Relaxed structures: MoNiB2

In MoNiB2, every Ni atom was replaced by Fe, Co, Pd or Pt. Each began in the structure of MoNiB2, and the atoms and the lattice relaxed within its symmetry.

MoNiB2 (Pnma), relaxed in PBEsol (VASP):
{"group": "Pnma", "cell": {"a": 5.272, "b": 3.104, "c": 8.932}, "sites": [["B", "4c", 0.0283, 0.25, 0.3362], ["B", "4c", 0.1903, 0.25, 0.1637], ["Mo", "4c", 0.1364, 0.25, 0.8391], ["Ni", "4c", 0.1606, 0.25, 0.5512]]}

MoFeB2 (Pnma), relaxed in PBEsol (VASP):
{"group": "Pnma", "cell": {"a": 5.202, "b": 3.181, "c": 8.758}, "sites": [["B", "4c", 0.0251, 0.25, 0.3383], ["B", "4c", 0.1844, 0.25, 0.1599], ["Fe", "4c", 0.147, 0.25, 0.5621], ["Mo", "4c", 0.1418, 0.25, 0.8537]]}

MoCoB2 (Pnma), relaxed in PBEsol (VASP):
{"group": "Pnma", "cell": {"a": 5.202, "b": 3.137, "c": 8.826}, "sites": [["B", "4c", 0.0263, 0.25, 0.3378], ["B", "4c", 0.1849, 0.25, 0.1607], ["Co", "4c", 0.1531, 0.25, 0.5585], ["Mo", "4c", 0.1425, 0.25, 0.8495]]}

MoPdB2 (Pnma), relaxed in PBEsol (VASP):
{"group": "Pnma", "cell": {"a": 5.256, "b": 3.143, "c": 10.148}, "sites": [["B", "4c", 0.0154, 0.25, 0.3348], ["B", "4c", 0.1676, 0.25, 0.1721], ["Mo", "4c", 0.1567, 0.25, 0.8076], ["Pd", "4c", 0.2054, 0.25, 0.5368]]}

MoPtB2 (Pnma), relaxed in PBEsol (VASP):
{"group": "Pnma", "cell": {"a": 5.417, "b": 3.184, "c": 9.882}, "sites": [["B", "4c", 0.0435, 0.25, 0.3323], ["B", "4c", 0.1919, 0.25, 0.1696], ["Mo", "4c", 0.1299, 0.25, 0.8111], ["Pt", "4c", 0.1998, 0.25, 0.5346]]}

MoPtB2 (Pnma), held on the lattice of MoNiB2, relaxed in r2SCAN (VASP):
{"group": "Pnma", "cell": {"a": 5.289, "b": 3.112, "c": 8.981}, "sites": [["B", "4c", 0.0245, 0.25, 0.3304], ["B", "4c", 0.1762, 0.25, 0.168], ["Mo", "4c", 0.14, 0.25, 0.8212], ["Pt", "4c", 0.197, 0.25, 0.537]]}

MoPtB2 (Pnma), held on the lattice of MoNiB2, relaxed in PBEsol (VASP):
{"group": "Pnma", "cell": {"a": 5.272, "b": 3.104, "c": 8.933}, "sites": [["B", "4c", 0.0233, 0.25, 0.3306], ["B", "4c", 0.1738, 0.25, 0.1673], ["Mo", "4c", 0.1411, 0.25, 0.8216], ["Pt", "4c", 0.1973, 0.25, 0.5371]]}
